Trigonal SnCd2Se2Te from first principles

This crystal was derived from SnGe2Se2Te (P3m1; itself made from GeSe by substitution) by replacing Ge by Cd.

We optimised the atoms and lattice with plane-wave rev-vdW-DF2 in VASP, keeping the symmetry.

Computing times, on virtual CPUs of a shared server
Method | k-points | One run
rev-vdW-DF2 (VASP) | 11×11×4 | 3.3 min on 1 CPU
One run is the wall time to compute the 6-atom cell from scratch, at fixed geometry with those k-points, plus any analysis of its bands, orbitals and charges, which differs between methods.

The density of states is a broadened average over interpolated bands, and can be 20% or more from the value at the Fermi level itself.

The crystal is trigonal (P3m1). Its primitive cell in POSCAR format:
SnCd2Se2Te
1.0
4.1989 0 0
-2.0995 3.6364 0
0 0 10.2275
Cd Se Sn Te
2 2 1 1
Direct
0 0 0.9965
0.3333 0.6667 0.6888
0.3333 0.6667 0.1464
0.6667 0.3333 0.8387
0.6667 0.3333 0.3198
0 0 0.5098

Property | rev-vdW-DF2
Formation energy (eV/atom) | −0.416
Volume per atom (Å³) | 26.03
Density of states at E_F (states/eV per atom) | 0.14

It has no band gap in rev-vdW-DF2.